Relaxed structures: CsFeSb

Hydrostatic pressure was applied to CsFeSb. The atoms and the lattice relaxed at each pressure.

CsFeSb (P4/nmm), spin-polarized, relaxed in PBEsol (VASP):
{"group": "P4/nmm", "origin": 2, "cell": {"a": 4.168, "c": 12.6}, "sites": [["Cs", "2c", 0.25, 0.25, 0.2889], ["Fe", "2a", 0.25, 0.75, 0], ["Sb", "2c", 0.25, 0.25, 0.884]]}

CsFeSb (P4/nmm), spin-polarized, relaxed in mBEEF (VASP):
{"group": "P4/nmm", "origin": 2, "cell": {"a": 4.412, "c": 12.736}, "sites": [["Cs", "2c", 0.25, 0.25, 0.2813], ["Fe", "2a", 0.25, 0.75, 0], ["Sb", "2c", 0.25, 0.25, 0.8901]]}

CsFeSb (P4/nmm), at 2 GPa, spin-polarized, relaxed in PBEsol (VASP):
{"group": "P4/nmm", "origin": 2, "cell": {"a": 4.233, "c": 9.019}, "sites": [["Cs", "2c", 0.25, 0.25, 0.3609], ["Fe", "2a", 0.25, 0.75, 0], ["Sb", "2c", 0.25, 0.25, 0.8453]]}

CsFeSb (P4/nmm), at 2 GPa, spin-polarized, relaxed in mBEEF (VASP):
{"group": "P4/nmm", "origin": 2, "cell": {"a": 4.528, "c": 8.768}, "sites": [["Cs", "2c", 0.25, 0.25, 0.3551], ["Fe", "2a", 0.25, 0.75, 0], ["Sb", "2c", 0.25, 0.25, 0.8473]]}

CsFeSb (P4/nmm), at 4 GPa, spin-polarized, relaxed in PBEsol (VASP):
{"group": "P4/nmm", "origin": 2, "cell": {"a": 4.157, "c": 8.853}, "sites": [["Cs", "2c", 0.25, 0.25, 0.3679], ["Fe", "2a", 0.25, 0.75, 0], ["Sb", "2c", 0.25, 0.25, 0.8406]]}

CsFeSb (P4/nmm), at 4 GPa, spin-polarized, relaxed in mBEEF (VASP):
{"group": "P4/nmm", "origin": 2, "cell": {"a": 4.425, "c": 8.655}, "sites": [["Cs", "2c", 0.25, 0.25, 0.3618], ["Fe", "2a", 0.25, 0.75, 0], ["Sb", "2c", 0.25, 0.25, 0.8419]]}

CsFeSb (P4/nmm), at 8 GPa, spin-polarized, relaxed in PBEsol (VASP):
{"group": "P4/nmm", "origin": 2, "cell": {"a": 4.037, "c": 8.707}, "sites": [["Cs", "2c", 0.25, 0.25, 0.375], ["Fe", "2a", 0.25, 0.75, 0], ["Sb", "2c", 0.25, 0.25, 0.8352]]}

CsFeSb (P4/nmm), at 8 GPa, spin-polarized, relaxed in OFR2 (VASP):
{"group": "P4/nmm", "origin": 2, "cell": {"a": 4.111, "c": 8.618}, "sites": [["Cs", "2c", 0.25, 0.25, 0.3748], ["Fe", "2a", 0.25, 0.75, 0], ["Sb", "2c", 0.25, 0.25, 0.833]]}

CsFeSb (P4/nmm), at 8 GPa, spin-polarized, relaxed in mBEEF (VASP):
{"group": "P4/nmm", "origin": 2, "cell": {"a": 4.282, "c": 8.502}, "sites": [["Cs", "2c", 0.25, 0.25, 0.3695], ["Fe", "2a", 0.25, 0.75, 0], ["Sb", "2c", 0.25, 0.25, 0.8354]]}
